LiHoMn2F8 (I422)

The starting structure is that of NaGdCu2F8 (I422), with Gd replaced by Ho, Cu replaced by Mn, and Na replaced by Li.

Method
VASP relaxed the atoms and the lattice in PBE+U, with PBE PAW potentials (Li_sv, F, Mn_pv, Ho_3), a 520 eV cutoff, Gaussian smearing of 0.05 eV, U = 3.9 eV on Mn d and 6×6×6 k-points along the computed cell's own vectors. r2SCAN was run once at that geometry, with no U, from the same starting spins. The spins are collinear and spin–orbit coupling is left out, so no moment has an orbital part. An atom's moment is the part within a sphere round it, so the atoms' moments needn't add up to the cell's. In a test, such moments on V to Ni lay typically 0.2 to 0.4 μB from measured ordered moments. In a test, a search of spin orders like the one below ended with antiparallel spins for three in four known antiferromagnets, and with parallel ones for seven in eight ferromagnets.

Computing times, on virtual CPUs of a shared server
Method | k-points | Work | Runs | Total CPU time
PBE+U (VASP) | 6×6×6 | 1 cell of 12 atoms, relaxed | 7 | 2 h
r2SCAN (VASP) | 6×6×6 | 1 cell of 12 atoms, fixed geometry | 1 | 57 min
A total includes any relaxation, mostly from another method's geometry, and further runs for band edges, spin states, other properties or references, whose cells and meshes can differ.

A machine-learned potential finds that the relaxed structure, once disturbed, distorts and gains about 52 meV per atom or more. The 4f electrons of Ho are frozen in the core, as in Ho³⁺, so no computed moment includes theirs. By Hund's rules the free ion has 10 μB, from spin and orbit together, and a crystal's field can lower that. The PBE+U formation energy is against the pure elements, each relaxed by the same method but with no U on Mn. It includes the fitted corrections of Wang et al. (2021) that the Materials Project uses: −0.462 eV for each F and −1.668 eV for each Mn. In a test on known compounds, such values lay typically 0.05 eV per atom from measured enthalpies, and over 0.18 in one case of ten. It doesn't show whether the crystal is stable against other compounds.

Structure
The crystal is tetragonal (I422). Its 12-atom cell in JSON:
{"lattice_angstrom": [[-2.6363, 2.6363, 5.2826], [2.6363, -2.6363, 5.2826], [2.6363, 2.6363, -5.2826]], "species": ["Li", "F", "F", "F", "F", "F", "F", "F", "F", "Mn", "Mn", "Ho"], "fractional": [[0.5, 0.5, 0.0], [0.3852, 0.3597, 0.494], [0.8657, 0.8911, 0.506], [0.3597, 0.8657, 0.9745], [0.1343, 0.6403, 0.0255], [0.8911, 0.3852, 0.0255], [0.6148, 0.1089, 0.9745], [0.1089, 0.1343, 0.494], [0.6403, 0.6148, 0.506], [0.75, 0.25, 0.5], [0.25, 0.75, 0.5], [0.0, 0.0, 0.0]]}

Spin moments in μB, without the 4f electrons of Ho, in the same order of atoms:
PBE+U: 0.00 0.00 0.00 0.00 0.00 0.00 0.00 0.00 0.00 4.70 −4.70 0.00
r2SCAN: 0.00 0.00 0.00 0.00 0.00 0.00 0.00 0.00 0.00 4.65 −4.65 0.00

Results
Property | Method and value
Net spin moment of the 12-atom cell, without the 4f electrons of Ho | PBE+U gives 0.00 μB, r2SCAN gives 0.00 μB
Formation energy | PBE+U gives −3.461 eV/atom
Volume | PBE+U gives 12.24 Å³ per atom

In PBE+U the state given has antiparallel spins that cancel, and a gap at the computed k-points. Its spins started with sizes of 5 μB on Mn. The crystal was first relaxed from a start with parallel spins, and two other patterns of signs were then tried at that geometry. The lower lay 4 meV per atom of Mn below the first state, so it was relaxed in its turn and is the one given. The first had parallel spins, with a net moment of 10.00 μB for this cell. So small a difference leaves the true order open. The relaxation kept the symmetry of the atoms and their starting spins. Any distortions of under 0.02 Å were then averaged out.